Relaxed structures: NiCO3

One point defect at a time was put into NiCO3: C vacancy; C interstitial; O interstitial. The perfect cell has 40 atoms. Its lattice was held, and the atoms relaxed.

A neutral C interstitial in NiCO3 (R-3c), 40-atom cell, spin-polarized, not the ground state, relaxed in r2SCAN (VASP):
41
Lattice="-4.5983 2.6548 -4.8687 4.5983 2.6548 -4.8687 0 -5.3096 -4.8687" pbc="T T T"
O -1.263 -0.01 -10.986
C 0.025 0.007 -10.967
O 0.642 1.139 -10.987
O 0.696 -1.092 -10.933
Ni 0.108 -2.624 -9.701
Ni -4.429 -2.618 -9.46
C 2.296 -1.36 -8.56
O 3.582 -1.385 -8.596
O -2.887 -0.214 -8.562
O 1.683 -0.235 -8.561
O 1.291 2.641 -8.557
O 1.664 -2.472 -8.51
C -2.203 -1.299 -8.478
O -0.917 -1.287 -8.52
O -0.624 1.48 -8.536
C -0.008 2.608 -8.504
O -0.664 3.704 -8.453
O -2.826 -2.415 -8.347
Ni 4.519 -0.125 -7.535
Ni 0.065 0.003 -7.304
Ni -2.285 3.974 -7.317
Ni -2.244 -4.008 -7.245
O -4.066 1.218 -6.486
O 0.677 -3.758 -6.164
O -1.248 -2.642 -6.097
C 0.046 -2.648 -6.129
O 0.688 -1.525 -6.115
O -1.564 0.247 -6.053
O 2.902 0.173 -6.139
O 1.001 1.323 -6.074
C 2.301 1.317 -6.103
O 2.931 2.425 -6.093
O -1.404 2.493 -6.118
C -1.998 1.41 -5.835
C -3.428 1.638 -5.54
Ni -2.299 -1.338 -4.915
Ni 2.317 -1.332 -4.902
O -0.652 -1.119 -3.799
C 0.007 -0.015 -3.705
O 1.295 -0.027 -3.663
O -0.625 1.111 -3.659

A neutral O interstitial in NiCO3 (R-3c), 40-atom cell, spin-polarized, not the ground state, relaxed in r2SCAN (VASP):
41
Lattice="-4.5983 2.6548 -4.8687 4.5983 2.6548 -4.8687 0 -5.3096 -4.8687" pbc="T T T"
O -1.325 -0.025 -10.971
C -0.034 -0.013 -10.961
O 0.618 1.095 -11.004
O 0.618 -1.127 -10.913
Ni -0.045 -2.652 -9.702
Ni 4.546 -2.615 -9.74
Ni 2.281 1.334 -9.692
O 0.02 1.665 -8.665
C 0.282 2.929 -8.554
O 1.541 3.026 -8.632
O -3.025 -2.455 -8.488
O 1.623 -2.473 -8.502
O -1.107 -1.355 -8.476
C -2.399 -1.341 -8.503
C 2.249 -1.344 -8.49
O 3.538 -1.328 -8.497
O -3.082 -0.251 -8.541
O 1.593 -0.241 -8.477
O -0.592 3.828 -8.465
O -1.278 1.274 -8.313
Ni 4.528 0 -7.285
Ni -2.327 3.945 -7.289
Ni -2.263 -3.905 -7.196
Ni -0.153 -0.088 -7.219
O 0.603 -3.779 -6.084
C -0.039 -2.668 -6.063
O 0.597 -1.554 -6.116
O 0.953 1.341 -6.109
C 2.242 1.328 -6.068
O -3.649 1.353 -6.119
O 2.896 2.445 -6.05
O -1.323 -2.655 -5.991
O -1.732 0.206 -6
O 2.89 0.214 -6.041
C -2.361 1.333 -6.043
O -1.713 2.446 -6.003
Ni 2.157 -1.383 -4.926
O 1.239 0.015 -3.674
O -0.695 -1.084 -3.623
C -0.041 0.033 -3.625
O -0.651 1.164 -3.582

A neutral O interstitial in NiCO3 (R-3c), 40-atom cell, spin-polarized, not the ground state, relaxed in PBEsol (VASP):
41
Lattice="-4.5769 2.6425 -4.8199 4.5769 2.6425 -4.8199 0 -5.2849 -4.8199" pbc="T T T"
O -1.33 -0.025 -10.856
O 0.617 1.099 -10.89
O 0.617 -1.13 -10.802
C -0.036 -0.013 -10.848
Ni -0.043 -2.644 -9.604
Ni 4.526 -2.603 -9.646
Ni 2.271 1.327 -9.598
O 0.024 1.66 -8.566
O 1.546 3.023 -8.565
O -3.069 -0.239 -8.456
C 0.28 2.929 -8.471
O 1.611 -2.472 -8.418
O -3.014 -2.448 -8.398
C -2.385 -1.332 -8.417
O -1.09 -1.346 -8.395
C 2.239 -1.339 -8.405
O 3.532 -1.324 -8.409
O 1.581 -0.233 -8.392
O -0.598 3.83 -8.381
O -1.276 1.275 -8.223
Ni 4.506 0 -7.215
Ni -2.316 3.926 -7.211
Ni -2.256 -3.893 -7.121
Ni -0.151 -0.096 -7.148
O 0.6 -1.543 -6.054
O -3.641 1.349 -6.068
O 0.605 -3.774 -6.023
C -0.039 -2.658 -6.002
O 2.881 0.202 -5.982
C -2.35 1.326 -5.986
O 0.938 1.332 -6.042
C 2.23 1.319 -6.007
O 2.887 2.439 -5.992
O -1.327 -2.648 -5.931
O -1.72 0.195 -5.947
O -1.701 2.442 -5.938
Ni 2.151 -1.381 -4.874
O -0.697 -1.089 -3.586
C -0.042 0.03 -3.589
O 1.242 0.014 -3.638
O -0.653 1.165 -3.546
